Ti3MnAu8 (Immm)

Ti3MnAu8 was built from NbAu2 (I4/mmm) by replacing Nb by Mn, then replacing 75% of the Mn by Ti in an ordered pattern.

How was it computed?
r2SCAN: meta-GGA DFT, gave the structure
PBEsol: plane-wave DFT, relaxed for itself
MACE-MPA-0: machine-learned potential, relaxed for itself

Computing times, on virtual CPUs of a shared AMD EPYC server
Method | k-points | One run
r2SCAN | 7×7×7 | 2.3 min on 2 CPUs
PBEsol | 7×7×7 | 1.7 min on 2 CPUs
MACE-MPA-0 | n/a | under 1 s on 1 CPU
PBEsol+DMFT (w2dynamics) | 8×8×8 | not given
One run is the wall time to compute the 12-atom cell from scratch, at fixed geometry with those k-points, plus any analysis of its bands, orbitals and charges, which differs between methods. DMFT's k-points and times are for primitive cells, which can have fewer atoms, and one run covers its bands and all the iterations of its loop.

r2SCAN tends to overstate a metal's moments. The formation energy's elemental references include antiferromagnetic fcc Mn. Bulk Ti3MnAu8 was computed with parallel spins. At its relaxed geometry under PBEsol, the lower of two antiparallel starts ends within 15 meV per magnetic atom, so the true order is left open.

Where are the atoms?
data_Ti3MnAu8
_symmetry_space_group_name_H-M 'Immm'
_symmetry_Int_Tables_number 71
_cell_length_a 4.849
_cell_length_b 8.588
_cell_length_c 9.718
_cell_angle_alpha 90
_cell_angle_beta 90
_cell_angle_gamma 90
loop_
_atom_site_label
_atom_site_fract_x
_atom_site_fract_y
_atom_site_fract_z
Ti1 0 0 0
Mn1 0 0 0.5
Ti2 0 0.5 0.2472
Au1 0.5 0.1623 0
Au2 0 0.3375 0
Au3 0 0.1638 0.2468

What does the calculation predict?
Formation energy (eV/atom): r2SCAN gives −0.446, PBEsol gives −0.385, MACE-MPA-0 gives −0.361
Spin moment per atom (μB): r2SCAN gives 0.47, PBEsol gives 0.37
Volume per atom (Å³): r2SCAN gives 16.86, PBEsol gives 16.40, MACE-MPA-0 gives 17.17
Bulk modulus (GPa): PBEsol gives 169, MACE-MPA-0 gives 165

It has no band gap in r2SCAN, and the states at the Fermi level are mainly Ti d. Dynamical mean-field theory (PBEsol+DMFT in w2dynamics; U = 6 eV and J = 0.76 eV on Mn d; U = 3.7 eV and J = 0.57 eV on Ti d) describes the paramagnet at 600 K. Such results depend on U and J. The paramagnet is a metal whose carriers scatter off the localised d electrons of Mn, so no mass enhancement is given. It has unscreened d moments of up to 4.0 μB.

What is known of its stability?
At 0 K, r2SCAN finds no imaginary vibration at the zone centre. Its r2SCAN energy of mixing from MnAu2 and TiAu2 in the I4/mmm structure is −5 meV/atom.